VOBr2I (C2/m)

VOBr2I was built from NbOBr2I (C2) by replacing Nb by Ta, then replacing Ta by V.

How was it computed?
We optimised the atoms and lattice with plane-wave r2SCAN+D3(BJ) in VASP, keeping the symmetry. We then ran the hybrid HSE06+D3(BJ) (VASP) and MGGAC (VASP) on the result. For comparison we relaxed it with rev-vdW-DF2 (VASP).

Computing times, on virtual CPUs of a shared Intel Xeon server
Method | k-points | One run
r2SCAN+D3(BJ) (VASP) | 9×9×9 | 7.6 min on 16 CPUs
rev-vdW-DF2 (VASP) | 9×9×9 | 4.1 min on 16 CPUs
MGGAC (VASP) | 9×9×9 | 5.3 min on 12 CPUs
HSE06+D3(BJ) (VASP) | 4×4×4 | 51 min on 16 CPUs
One run is the wall time to compute the 10-atom cell from scratch, at fixed geometry with those k-points, plus any analysis of its bands, orbitals and charges, which differs between methods. Semilocal runs correct the energies, forces and stresses of HSE06+D3(BJ) (VASP) for a coarse k-mesh, and a single run's time leaves them out.

A machine-learned potential finds that this structure, once disturbed, distorts and gains at least 26 meV per atom. Spin-orbit coupling is left out of the properties listed below, though the crystal holds I. The formation energy's elemental references include the Br2 molecule and the I2 molecule. MGGAC is a meta-GGA whose exchange comes from a model hole and depends on the kinetic energy density alone. The HSE06+D3(BJ) k-mesh is coarse, which can put its gap about 0.05 eV off.

Where are the atoms?
The crystal is monoclinic (C2/m). Its primitive cell in extended XYZ format, in Å:
10
Lattice="0 -3.5886 0 -6.7395 1.7943 -0.2053 -1.063 1.7943 -10.2394" pbc="T T T"
O -7.366 1.942 -8.577
O -0.437 -1.647 -1.868
Br -5.129 -1.647 -0.636
Br -2.673 1.942 -9.809
Br -2.642 0.148 -2.832
Br -5.161 0.148 -7.613
V -7.324 0.148 -8.515
V -0.479 0.148 -1.93
I -2.017 -1.647 -6.179
I -5.785 1.942 -4.265

What does the calculation predict?
Property | r2SCAN+D3(BJ) | HSE06+D3(BJ) | rev-vdW-DF2 | MGGAC
Band gap (eV) | 0.47 | 1.10 | 0.31 | 0.58
Formation energy (eV/atom) | −1.368 | n/a | −1.355 | n/a
Volume per atom (Å³) | 24.69 | n/a | 24.47 | n/a

In r2SCAN+D3(BJ) the gap is indirect; the valence edge is mainly Br p, V d and I p; the conduction edge is mainly V d.